Relaxed structures: Al2NP

One point defect at a time was put into strained Al2NP: Al vacancy (4-fold site); N interstitial; O interstitial. The perfect cell has 28 atoms. Its lattice was held, and the atoms relaxed.

A neutral Al vacancy (4-fold site) in Al2NP (R3m), under -1.5% of biaxial strain in the (0001) plane (on the ordered crystal's own axes), 28-atom cell, relaxed in PBEsol (Quantum ESPRESSO):
27
Lattice="5.0904 0.9796 5.8625 -3.3936 3.9186 5.8625 -1.6968 -4.8982 5.8625" pbc="T T T"
N 0 -0.008 2.372
P 1.686 -1.177 5.076
P -1.789 -0.869 5.087
P 0.059 2.016 5.066
Al -0.131 -2.058 6.139
Al -1.757 1.155 6.146
Al 1.68 0.862 6.152
N -0.01 -1.98 8.039
N -1.717 0.992 8.039
N 1.682 0.995 8.059
Al 1.704 -2.935 8.549
Al -1.702 -3.045 8.563
Al -3.377 -0.035 8.558
Al -0.016 -0.004 8.552
Al 3.472 0.039 8.563
Al -1.771 2.993 8.556
Al 1.673 2.98 8.574
P 1.895 -3.313 10.921
P -3.676 -0.217 10.916
P 0.107 -0.014 10.935
P 1.696 3.674 10.973
Al 1.776 -1.217 11.989
Al -1.74 -0.882 11.975
Al 0.166 2.044 11.995
N -1.722 -0.955 13.873
N 1.706 -1.049 13.88
N 0.04 1.97 13.895

A neutral N interstitial in Al2NP (R3m), under -1.5% of biaxial strain in the (0001) plane (on the ordered crystal's own axes), 28-atom cell, relaxed in PBEsol (Quantum ESPRESSO):
29
Lattice="5.0904 0.9796 5.8625 -3.3936 3.9186 5.8625 -1.6968 -4.8982 5.8625" pbc="T T T"
N -0.094 -0.127 2.092
P -1.602 -0.922 5.075
P 1.726 -0.881 5.064
N 0.071 1.984 5.94
Al 0.079 -2.032 6.08
Al 4.962 0.926 6.063
Al -1.519 1.057 6.179
Al 1.59 0.977 6.323
N 0.079 -1.942 7.944
N -1.724 0.957 8.072
N 1.691 0.928 8.176
Al -1.886 -3.079 8.262
Al 1.676 -2.937 8.563
Al -0.039 -0.062 8.613
Al 3.358 -0.059 8.611
Al -3.393 -0.039 8.554
Al -1.768 2.936 8.595
Al 1.649 2.929 8.572
P -1.007 -2.534 10.216
P 1.509 -2.856 10.923
P -3.399 -0.139 10.904
P 1.806 2.872 10.888
P -0.149 0.023 10.971
Al 1.669 -0.853 11.948
Al 0.037 2.007 12.041
Al -1.755 -1.082 12.153
N 1.59 -0.989 13.832
N -0.005 1.937 13.942
N -1.758 -0.96 14.014

A neutral O interstitial in Al2NP (R3m), under -1.5% of biaxial strain in the (0001) plane (on the ordered crystal's own axes), 28-atom cell, relaxed in PBEsol (Quantum ESPRESSO):
{"group": "R3", "cell": {"a": 8.979, "c": 17.588}, "sites": [["Al", "3a", 0, 0, 0.1898], ["Al", "3a", 0, 0, 0.7293], ["Al", "9b", 0.0513, 0.2591, 0.406], ["Al", "9b", 0.0533, 0.2382, 0.8711], ["Al", "9b", 0.1411, 0.7207, 0.7278], ["Al", "9b", 0.1425, 0.7164, 0.2009], ["N", "3a", 0, 0, 0.8385], ["N", "9b", 0.0503, 0.2483, 0.5124], ["N", "9b", 0.1391, 0.7148, 0.835], ["O", "3a", 0, 0, 0.2854], ["P", "3a", 0, 0, 0.3746], ["P", "9b", 0.0548, 0.2418, 0.0028], ["P", "9b", 0.1465, 0.7215, 0.3331]]}
